Relaxed structures: Ca2MgPAs

In Ca2MgPAs, every P atom was replaced by Sb or Bi. Each began in the structure of Ca2MgPAs, and the atoms and the lattice relaxed within its symmetry.

Ca2MgPAs (Cmc21), relaxed in OFR2 (VASP):
{"group": "Cmc2_1", "cell": {"a": 4.19, "b": 15.812, "c": 7.212}, "sites": [["As", "4a", 0, 0.4369, 0.2046], ["Ca", "4a", 0, 0.0385, 0.9988], ["Ca", "4a", 0, 0.2049, 0.649], ["Mg", "4a", 0, 0.4015, 0.8404], ["P", "4a", 0, 0.1763, 0.2506]]}

Ca2MgPAs (Cmc21), relaxed in LDA (CP2K):
{"group": "Cmc2_1", "cell": {"a": 4.166, "b": 15.771, "c": 7.119}, "sites": [["As", "4a", 0, 0.4371, 0.2062], ["Ca", "4a", 0, 0.0389, 0.9996], ["Ca", "4a", 0, 0.2038, 0.6515], ["Mg", "4a", 0, 0.4005, 0.839], ["P", "4a", 0, 0.1786, 0.247]]}

Ca2MgSbAs (Cmc21), relaxed in r2SCAN (our DFT code):
{"group": "Cmc2_1", "cell": {"a": 4.489, "b": 17.195, "c": 7.038}, "sites": [["As", "4a", 0, 0.4413, 0.2044], ["Ca", "4a", 0, 0.0224, 0.9893], ["Ca", "4a", 0, 0.1911, 0.6999], ["Mg", "4a", 0, 0.4035, 0.8322], ["Sb", "4a", 0, 0.1778, 0.2175]]}

Ca2MgSbAs (Cmc21), relaxed in PBEsol (our DFT code):
{"group": "Cmc2_1", "cell": {"a": 4.464, "b": 17.039, "c": 6.918}, "sites": [["As", "4a", 0, 0.4405, 0.2914], ["Ca", "4a", 0, 0.0212, 0.5089], ["Ca", "4a", 0, 0.1902, 0.7978], ["Mg", "4a", 0, 0.4022, 0.6699], ["Sb", "4a", 0, 0.1796, 0.2886]]}

Ca2MgSbAs (Cmc21), relaxed in OFR2 (VASP):
{"group": "Cmc2_1", "cell": {"a": 4.455, "b": 17.049, "c": 6.94}, "sites": [["As", "4a", 0, 0.4408, 0.2064], ["Ca", "4a", 0, 0.0219, 0.9902], ["Ca", "4a", 0, 0.1907, 0.7016], ["Mg", "4a", 0, 0.403, 0.831], ["Sb", "4a", 0, 0.1787, 0.2142]]}

Ca2MgBiAs (Cmc21), relaxed in PBEsol (our DFT code):
{"group": "Cmc2_1", "cell": {"a": 4.496, "b": 17.255, "c": 6.973}, "sites": [["As", "4a", 0, 0.4414, 0.2914], ["Bi", "4a", 0, 0.1813, 0.2918], ["Ca", "4a", 0, 0.0207, 0.508], ["Ca", "4a", 0, 0.1872, 0.7976], ["Mg", "4a", 0, 0.4036, 0.6678]]}

Ca2MgBiAs (Cmc21), relaxed in OFR2 (VASP):
{"group": "Cmc2_1", "cell": {"a": 4.483, "b": 17.24, "c": 6.983}, "sites": [["As", "4a", 0, 0.4416, 0.2066], ["Bi", "4a", 0, 0.1803, 0.2107], ["Ca", "4a", 0, 0.0212, 0.9912], ["Ca", "4a", 0, 0.1879, 0.7025], ["Mg", "4a", 0, 0.4039, 0.8324]]}

Ca2MgBiAs (Cmc21), relaxed in LDA (CP2K):
{"group": "Cmc2_1", "cell": {"a": 4.438, "b": 17.135, "c": 6.906}, "sites": [["As", "4a", 0, 0.4416, 0.2907], ["Bi", "4a", 0, 0.1826, 0.2952], ["Ca", "4a", 0, 0.0221, 0.5068], ["Ca", "4a", 0, 0.1868, 0.7971], ["Mg", "4a", 0, 0.4022, 0.6667]]}
